Trigonal Hf8SiC3 from first principles

Hf8SiC3 was modelled from Ti8SiC3 (R-3m; itself made from Ti2C by substitution) by replacing Ti by Hf.

Structure relaxed by r2SCAN in the program VASP. Relaxed separately: PBEsol (GPAW) and the machine-learned potential SevenNet-l3i5.

Computing times, on virtual CPUs of a shared Intel Xeon server
Method | k-points | One run
r2SCAN (VASP) | 7×7×7 | not given
PBEsol (GPAW) | 7×7×7 | 3.5 min on 8 CPUs
r2SCAN+rVV10 (VASP) | 7×7×7 | not given
SevenNet-l3i5 | n/a | under 1 s on 1 CPU
One run is the wall time to compute the 12-atom cell from scratch, at fixed geometry with those k-points, plus any analysis of its bands, orbitals and charges, which differs between methods.

The formation energy's elemental references include diamond-cubic C. Optical values are for the mean permittivity over polarisations, from direct transitions, broadened by 0.1 eV or more, and lack excitons, local fields and phonons. They have a k-mesh of their own (10×10×10), which can leave them a few per cent off. Free electrons have Gaussian fillings of 0.2 eV here, and an assumed damping of 0.1 eV. In tests on known metals, the reflectance of orange or red light was typically 5 points off, but up to 30 in coloured ones such as copper and gold. In tests on known crystals, the index and extinction at 193 nm were typically 0.1 off, and at times 0.6. The density of states is a broadened average over interpolated bands, and can be 20% or more from the value at the Fermi level itself.

Trigonal, R-3m (No. 166, hexagonal axes), with a = 6.609 Å, c = 16.965 Å
C 9d (0, 1/2, 1/2)
Si 3a (0, 0, 0)
Hf 6c (0, 0, 0.2428), 18h (0.1669, 0.3339, 0.0951)

Property | r2SCAN | PBEsol | SevenNet-l3i5
Formation energy (eV/atom) | −0.590 | −0.508 | −0.578
Volume per atom (Å³) | 17.82 | 17.58 | 18.36
Reflectance at 589 nm (%) | 47.0 | 45.6 | n/a
Refractive index at 589 nm | 2.74 | 2.64 | n/a
Extinction coefficient at 193 nm | 1.80 | 1.95 | n/a
Bulk modulus (GPa) | n/a | n/a | 98
Density of states within 0.4 eV of E_F (states/eV per atom) | 0.45 | 0.50 | n/a

It has no band gap in r2SCAN, and the states at the Fermi level are mainly Hf d.

At 0 K, SevenNet-l3i5 finds no imaginary vibration at the zone centre.